Relaxed structures: Mg3Cd3S4Se2

Biaxial strain was applied to Mg3Cd3S4Se2 in the (0001) plane. Positive strain is tensile. Indices refer to the conventional cell of the ordered crystal (P3m1). The atoms and the rest of the lattice relaxed, so that the only stress is the imposed one.

Mg3Cd3S4Se2 (P3m1), relaxed in HSE06 (VASP):
{"group": "P3m1", "cell": {"a": 4.158, "c": 20.234}, "sites": [["Cd", "1b", "1/3", "2/3", 0.0085], ["Cd", "1b", "1/3", "2/3", 0.3313], ["Cd", "1c", "2/3", "1/3", 0.4997], ["Mg", "1b", "1/3", "2/3", 0.6599], ["Mg", "1c", "2/3", "1/3", 0.1683], ["Mg", "1c", "2/3", "1/3", 0.8298], ["S", "1b", "1/3", "2/3", 0.1345], ["S", "1b", "1/3", "2/3", 0.4577], ["S", "1c", "2/3", "1/3", 0.2895], ["S", "1c", "2/3", "1/3", 0.6261], ["Se", "1b", "1/3", "2/3", 0.7873], ["Se", "1c", "2/3", "1/3", 0.9574]]}

Mg3Cd3S4Se2 (P3m1), relaxed in GAM (VASP):
{"group": "P3m1", "cell": {"a": 4.21, "c": 20.613}, "sites": [["Cd", "1b", "1/3", "2/3", 0.0092], ["Cd", "1b", "1/3", "2/3", 0.3307], ["Cd", "1c", "2/3", "1/3", 0.5008], ["Mg", "1b", "1/3", "2/3", 0.6604], ["Mg", "1c", "2/3", "1/3", 0.1685], ["Mg", "1c", "2/3", "1/3", 0.8291], ["S", "1b", "1/3", "2/3", 0.1354], ["S", "1b", "1/3", "2/3", 0.4575], ["S", "1c", "2/3", "1/3", 0.2879], ["S", "1c", "2/3", "1/3", 0.6273], ["Se", "1b", "1/3", "2/3", 0.787], ["Se", "1c", "2/3", "1/3", 0.9562]]}

Mg3Cd3S4Se2 (P3m1), -3% biaxial strain in the (0001) plane, relaxed in HSE06 (VASP):
{"group": "P3m1", "cell": {"a": 4.033, "c": 20.764}, "sites": [["Cd", "1b", "1/3", "2/3", 0.0105], ["Cd", "1b", "1/3", "2/3", 0.3336], ["Cd", "1c", "2/3", "1/3", 0.502], ["Mg", "1b", "1/3", "2/3", 0.6618], ["Mg", "1c", "2/3", "1/3", 0.1698], ["Mg", "1c", "2/3", "1/3", 0.8318], ["S", "1b", "1/3", "2/3", 0.1324], ["S", "1b", "1/3", "2/3", 0.4558], ["S", "1c", "2/3", "1/3", 0.2874], ["S", "1c", "2/3", "1/3", 0.6243], ["Se", "1b", "1/3", "2/3", 0.7854], ["Se", "1c", "2/3", "1/3", 0.9553]]}

Mg3Cd3S4Se2 (P3m1), -3% biaxial strain in the (0001) plane, relaxed in PBEsol (VASP):
{"group": "P3m1", "cell": {"a": 4.012, "c": 20.667}, "sites": [["Cd", "1b", "1/3", "2/3", 0.0115], ["Cd", "1b", "1/3", "2/3", 0.334], ["Cd", "1c", "2/3", "1/3", 0.5012], ["Mg", "1b", "1/3", "2/3", 0.6607], ["Mg", "1c", "2/3", "1/3", 0.1702], ["Mg", "1c", "2/3", "1/3", 0.8323], ["S", "1b", "1/3", "2/3", 0.1326], ["S", "1b", "1/3", "2/3", 0.4555], ["S", "1c", "2/3", "1/3", 0.2883], ["S", "1c", "2/3", "1/3", 0.6229], ["Se", "1b", "1/3", "2/3", 0.7846], ["Se", "1c", "2/3", "1/3", 0.9562]]}

Mg3Cd3S4Se2 (P3m1), -3% biaxial strain in the (0001) plane, relaxed in r2SCAN (VASP):
{"group": "P3m1", "cell": {"a": 4.027, "c": 20.772}, "sites": [["Cd", "1b", "1/3", "2/3", 0.0107], ["Cd", "1b", "1/3", "2/3", 0.3338], ["Cd", "1c", "2/3", "1/3", 0.5023], ["Mg", "1b", "1/3", "2/3", 0.6619], ["Mg", "1c", "2/3", "1/3", 0.1698], ["Mg", "1c", "2/3", "1/3", 0.8318], ["S", "1b", "1/3", "2/3", 0.1324], ["S", "1b", "1/3", "2/3", 0.4557], ["S", "1c", "2/3", "1/3", 0.2872], ["S", "1c", "2/3", "1/3", 0.6244], ["Se", "1b", "1/3", "2/3", 0.7852], ["Se", "1c", "2/3", "1/3", 0.9549]]}

Mg3Cd3S4Se2 (P3m1), -3% biaxial strain in the (0001) plane, relaxed in GAM (VASP):
{"group": "P3m1", "cell": {"a": 4.084, "c": 21.064}, "sites": [["Cd", "1b", "1/3", "2/3", 0.0112], ["Cd", "1b", "1/3", "2/3", 0.3329], ["Cd", "1c", "2/3", "1/3", 0.502], ["Mg", "1b", "1/3", "2/3", 0.6611], ["Mg", "1c", "2/3", "1/3", 0.1703], ["Mg", "1c", "2/3", "1/3", 0.8308], ["S", "1b", "1/3", "2/3", 0.1342], ["S", "1b", "1/3", "2/3", 0.4558], ["S", "1c", "2/3", "1/3", 0.2868], ["S", "1c", "2/3", "1/3", 0.6252], ["Se", "1b", "1/3", "2/3", 0.785], ["Se", "1c", "2/3", "1/3", 0.9547]]}

Mg3Cd3S4Se2 (P3m1), -1.5% biaxial strain in the (0001) plane, relaxed in HSE06 (VASP):
{"group": "P3m1", "cell": {"a": 4.096, "c": 20.501}, "sites": [["Cd", "1b", "1/3", "2/3", 0.0095], ["Cd", "1b", "1/3", "2/3", 0.3324], ["Cd", "1c", "2/3", "1/3", 0.5008], ["Mg", "1b", "1/3", "2/3", 0.6609], ["Mg", "1c", "2/3", "1/3", 0.169], ["Mg", "1c", "2/3", "1/3", 0.8309], ["S", "1b", "1/3", "2/3", 0.1334], ["S", "1b", "1/3", "2/3", 0.4568], ["S", "1c", "2/3", "1/3", 0.2885], ["S", "1c", "2/3", "1/3", 0.6252], ["Se", "1b", "1/3", "2/3", 0.7863], ["Se", "1c", "2/3", "1/3", 0.9563]]}

Mg3Cd3S4Se2 (P3m1), -1.5% biaxial strain in the (0001) plane, relaxed in PBEsol (VASP):
{"group": "P3m1", "cell": {"a": 4.074, "c": 20.386}, "sites": [["Cd", "1b", "1/3", "2/3", 0.0105], ["Cd", "1b", "1/3", "2/3", 0.3328], ["Cd", "1c", "2/3", "1/3", 0.5], ["Mg", "1b", "1/3", "2/3", 0.6596], ["Mg", "1c", "2/3", "1/3", 0.1694], ["Mg", "1c", "2/3", "1/3", 0.8312], ["S", "1b", "1/3", "2/3", 0.1337], ["S", "1b", "1/3", "2/3", 0.4566], ["S", "1c", "2/3", "1/3", 0.2894], ["S", "1c", "2/3", "1/3", 0.6239], ["Se", "1b", "1/3", "2/3", 0.7856], ["Se", "1c", "2/3", "1/3", 0.9573]]}

Mg3Cd3S4Se2 (P3m1), -1.5% biaxial strain in the (0001) plane, relaxed in r2SCAN (VASP):
{"group": "P3m1", "cell": {"a": 4.09, "c": 20.504}, "sites": [["Cd", "1b", "1/3", "2/3", 0.0098], ["Cd", "1b", "1/3", "2/3", 0.3326], ["Cd", "1c", "2/3", "1/3", 0.501], ["Mg", "1b", "1/3", "2/3", 0.6608], ["Mg", "1c", "2/3", "1/3", 0.169], ["Mg", "1c", "2/3", "1/3", 0.8308], ["S", "1b", "1/3", "2/3", 0.1335], ["S", "1b", "1/3", "2/3", 0.4567], ["S", "1c", "2/3", "1/3", 0.2883], ["S", "1c", "2/3", "1/3", 0.6252], ["Se", "1b", "1/3", "2/3", 0.7862], ["Se", "1c", "2/3", "1/3", 0.956]]}

Mg3Cd3S4Se2 (P3m1), -1.5% biaxial strain in the (0001) plane, relaxed in GAM (VASP):
{"group": "P3m1", "cell": {"a": 4.148, "c": 20.835}, "sites": [["Cd", "1b", "1/3", "2/3", 0.0101], ["Cd", "1b", "1/3", "2/3", 0.3316], ["Cd", "1c", "2/3", "1/3", 0.5017], ["Mg", "1b", "1/3", "2/3", 0.6611], ["Mg", "1c", "2/3", "1/3", 0.169], ["Mg", "1c", "2/3", "1/3", 0.8299], ["S", "1b", "1/3", "2/3", 0.1346], ["S", "1b", "1/3", "2/3", 0.4567], ["S", "1c", "2/3", "1/3", 0.287], ["S", "1c", "2/3", "1/3", 0.6266], ["Se", "1b", "1/3", "2/3", 0.7862], ["Se", "1c", "2/3", "1/3", 0.9554]]}

Mg3Cd3S4Se2 (P3m1), +1.5% biaxial strain in the (0001) plane, relaxed in HSE06 (VASP):
{"group": "P3m1", "cell": {"a": 4.221, "c": 19.954}, "sites": [["Cd", "1b", "1/3", "2/3", 0.0074], ["Cd", "1b", "1/3", "2/3", 0.3301], ["Cd", "1c", "2/3", "1/3", 0.4986], ["Mg", "1b", "1/3", "2/3", 0.6589], ["Mg", "1c", "2/3", "1/3", 0.1676], ["Mg", "1c", "2/3", "1/3", 0.8287], ["S", "1b", "1/3", "2/3", 0.1355], ["S", "1b", "1/3", "2/3", 0.4588], ["S", "1c", "2/3", "1/3", 0.2907], ["S", "1c", "2/3", "1/3", 0.627], ["Se", "1b", "1/3", "2/3", 0.7883], ["Se", "1c", "2/3", "1/3", 0.9584]]}

Mg3Cd3S4Se2 (P3m1), +1.5% biaxial strain in the (0001) plane, relaxed in PBEsol (VASP):
{"group": "P3m1", "cell": {"a": 4.198, "c": 19.795}, "sites": [["Cd", "1b", "1/3", "2/3", 0.0083], ["Cd", "1b", "1/3", "2/3", 0.3302], ["Cd", "1c", "2/3", "1/3", 0.4977], ["Mg", "1b", "1/3", "2/3", 0.6573], ["Mg", "1c", "2/3", "1/3", 0.1677], ["Mg", "1c", "2/3", "1/3", 0.8288], ["S", "1b", "1/3", "2/3", 0.1362], ["S", "1b", "1/3", "2/3", 0.4588], ["S", "1c", "2/3", "1/3", 0.2917], ["S", "1c", "2/3", "1/3", 0.626], ["Se", "1b", "1/3", "2/3", 0.7877], ["Se", "1c", "2/3", "1/3", 0.9595]]}

Mg3Cd3S4Se2 (P3m1), +1.5% biaxial strain in the (0001) plane, relaxed in r2SCAN (VASP):
{"group": "P3m1", "cell": {"a": 4.214, "c": 19.95}, "sites": [["Cd", "1b", "1/3", "2/3", 0.0077], ["Cd", "1b", "1/3", "2/3", 0.3302], ["Cd", "1c", "2/3", "1/3", 0.4985], ["Mg", "1b", "1/3", "2/3", 0.6588], ["Mg", "1c", "2/3", "1/3", 0.1677], ["Mg", "1c", "2/3", "1/3", 0.8286], ["S", "1b", "1/3", "2/3", 0.1358], ["S", "1b", "1/3", "2/3", 0.4587], ["S", "1c", "2/3", "1/3", 0.2906], ["S", "1c", "2/3", "1/3", 0.627], ["Se", "1b", "1/3", "2/3", 0.7882], ["Se", "1c", "2/3", "1/3", 0.9582]]}

Mg3Cd3S4Se2 (P3m1), +1.5% biaxial strain in the (0001) plane, relaxed in GAM (VASP):
{"group": "P3m1", "cell": {"a": 4.274, "c": 20.38}, "sites": [["Cd", "1b", "1/3", "2/3", 0.0083], ["Cd", "1b", "1/3", "2/3", 0.3299], ["Cd", "1c", "2/3", "1/3", 0.4998], ["Mg", "1b", "1/3", "2/3", 0.6595], ["Mg", "1c", "2/3", "1/3", 0.168], ["Mg", "1c", "2/3", "1/3", 0.8283], ["S", "1b", "1/3", "2/3", 0.1362], ["S", "1b", "1/3", "2/3", 0.4583], ["S", "1c", "2/3", "1/3", 0.2889], ["S", "1c", "2/3", "1/3", 0.6279], ["Se", "1b", "1/3", "2/3", 0.7878], ["Se", "1c", "2/3", "1/3", 0.9571]]}

Mg3Cd3S4Se2 (P3m1), +3% biaxial strain in the (0001) plane, relaxed in HSE06 (VASP):
{"group": "P3m1", "cell": {"a": 4.283, "c": 19.669}, "sites": [["Cd", "1b", "1/3", "2/3", 0.0063], ["Cd", "1b", "1/3", "2/3", 0.3289], ["Cd", "1c", "2/3", "1/3", 0.4975], ["Mg", "1b", "1/3", "2/3", 0.6579], ["Mg", "1c", "2/3", "1/3", 0.1669], ["Mg", "1c", "2/3", "1/3", 0.8275], ["S", "1b", "1/3", "2/3", 0.1365], ["S", "1b", "1/3", "2/3", 0.4599], ["S", "1c", "2/3", "1/3", 0.2918], ["S", "1c", "2/3", "1/3", 0.6279], ["Se", "1b", "1/3", "2/3", 0.7893], ["Se", "1c", "2/3", "1/3", 0.9594]]}

Mg3Cd3S4Se2 (P3m1), +3% biaxial strain in the (0001) plane, relaxed in PBEsol (VASP):
{"group": "P3m1", "cell": {"a": 4.26, "c": 19.476}, "sites": [["Cd", "1b", "1/3", "2/3", 0.0072], ["Cd", "1b", "1/3", "2/3", 0.3289], ["Cd", "1c", "2/3", "1/3", 0.4965], ["Mg", "1b", "1/3", "2/3", 0.6561], ["Mg", "1c", "2/3", "1/3", 0.1668], ["Mg", "1c", "2/3", "1/3", 0.8273], ["S", "1b", "1/3", "2/3", 0.1375], ["S", "1b", "1/3", "2/3", 0.46], ["S", "1c", "2/3", "1/3", 0.293], ["S", "1c", "2/3", "1/3", 0.6272], ["Se", "1b", "1/3", "2/3", 0.7888], ["Se", "1c", "2/3", "1/3", 0.9606]]}

Mg3Cd3S4Se2 (P3m1), +3% biaxial strain in the (0001) plane, relaxed in r2SCAN (VASP):
{"group": "P3m1", "cell": {"a": 4.276, "c": 19.657}, "sites": [["Cd", "1b", "1/3", "2/3", 0.0065], ["Cd", "1b", "1/3", "2/3", 0.3289], ["Cd", "1c", "2/3", "1/3", 0.4973], ["Mg", "1b", "1/3", "2/3", 0.6578], ["Mg", "1c", "2/3", "1/3", 0.167], ["Mg", "1c", "2/3", "1/3", 0.8274], ["S", "1b", "1/3", "2/3", 0.1369], ["S", "1b", "1/3", "2/3", 0.4598], ["S", "1c", "2/3", "1/3", 0.2919], ["S", "1c", "2/3", "1/3", 0.6279], ["Se", "1b", "1/3", "2/3", 0.7893], ["Se", "1c", "2/3", "1/3", 0.9593]]}

Mg3Cd3S4Se2 (P3m1), +3% biaxial strain in the (0001) plane, relaxed in GAM (VASP):
{"group": "P3m1", "cell": {"a": 4.337, "c": 20.149}, "sites": [["Cd", "1b", "1/3", "2/3", 0.0074], ["Cd", "1b", "1/3", "2/3", 0.3291], ["Cd", "1c", "2/3", "1/3", 0.4988], ["Mg", "1b", "1/3", "2/3", 0.6587], ["Mg", "1c", "2/3", "1/3", 0.1677], ["Mg", "1c", "2/3", "1/3", 0.8275], ["S", "1b", "1/3", "2/3", 0.137], ["S", "1b", "1/3", "2/3", 0.4592], ["S", "1c", "2/3", "1/3", 0.2899], ["S", "1c", "2/3", "1/3", 0.6283], ["Se", "1b", "1/3", "2/3", 0.7885], ["Se", "1c", "2/3", "1/3", 0.958]]}

Mg3Cd3S4Se2 (P3m1), +3% biaxial strain in the (0001) plane, other dimensions held, relaxed in HSE06 (VASP):
{"group": "P3m1", "cell": {"a": 4.283, "c": 20.233}, "sites": [["Cd", "1b", "1/3", "2/3", 0.0072], ["Cd", "1b", "1/3", "2/3", 0.3302], ["Cd", "1c", "2/3", "1/3", 0.4982], ["Mg", "1b", "1/3", "2/3", 0.6591], ["Mg", "1c", "2/3", "1/3", 0.168], ["Mg", "1c", "2/3", "1/3", 0.8291], ["S", "1b", "1/3", "2/3", 0.1351], ["S", "1b", "1/3", "2/3", 0.4585], ["S", "1c", "2/3", "1/3", 0.2908], ["S", "1c", "2/3", "1/3", 0.6263], ["Se", "1b", "1/3", "2/3", 0.7884], ["Se", "1c", "2/3", "1/3", 0.9589]]}

Mg3Cd3S4Se2 (P3m1), +3% biaxial strain in the (0001) plane, other dimensions held, relaxed in PBEsol (VASP):
{"group": "P3m1", "cell": {"a": 4.26, "c": 20.095}, "sites": [["Cd", "1b", "1/3", "2/3", 0.0082], ["Cd", "1b", "1/3", "2/3", 0.3304], ["Cd", "1c", "2/3", "1/3", 0.4974], ["Mg", "1b", "1/3", "2/3", 0.6575], ["Mg", "1c", "2/3", "1/3", 0.1682], ["Mg", "1c", "2/3", "1/3", 0.8293], ["S", "1b", "1/3", "2/3", 0.1357], ["S", "1b", "1/3", "2/3", 0.4585], ["S", "1c", "2/3", "1/3", 0.2919], ["S", "1c", "2/3", "1/3", 0.6252], ["Se", "1b", "1/3", "2/3", 0.7878], ["Se", "1c", "2/3", "1/3", 0.96]]}

Mg3Cd3S4Se2 (P3m1), +3% biaxial strain in the (0001) plane, other dimensions held, relaxed in r2SCAN (VASP):
{"group": "P3m1", "cell": {"a": 4.276, "c": 20.232}, "sites": [["Cd", "1b", "1/3", "2/3", 0.0075], ["Cd", "1b", "1/3", "2/3", 0.3302], ["Cd", "1c", "2/3", "1/3", 0.4981], ["Mg", "1b", "1/3", "2/3", 0.659], ["Mg", "1c", "2/3", "1/3", 0.1681], ["Mg", "1c", "2/3", "1/3", 0.829], ["S", "1b", "1/3", "2/3", 0.1354], ["S", "1b", "1/3", "2/3", 0.4585], ["S", "1c", "2/3", "1/3", 0.2908], ["S", "1c", "2/3", "1/3", 0.6263], ["Se", "1b", "1/3", "2/3", 0.7883], ["Se", "1c", "2/3", "1/3", 0.9587]]}

Mg3Cd3S4Se2 (P3m1), +3% biaxial strain in the (0001) plane, other dimensions held, relaxed in GAM (VASP):
{"group": "P3m1", "cell": {"a": 4.337, "c": 20.609}, "sites": [["Cd", "1b", "1/3", "2/3", 0.0079], ["Cd", "1b", "1/3", "2/3", 0.3299], ["Cd", "1c", "2/3", "1/3", 0.4995], ["Mg", "1b", "1/3", "2/3", 0.6597], ["Mg", "1c", "2/3", "1/3", 0.1683], ["Mg", "1c", "2/3", "1/3", 0.8285], ["S", "1b", "1/3", "2/3", 0.1359], ["S", "1b", "1/3", "2/3", 0.4583], ["S", "1c", "2/3", "1/3", 0.2891], ["S", "1c", "2/3", "1/3", 0.6275], ["Se", "1b", "1/3", "2/3", 0.788], ["Se", "1c", "2/3", "1/3", 0.9575]]}
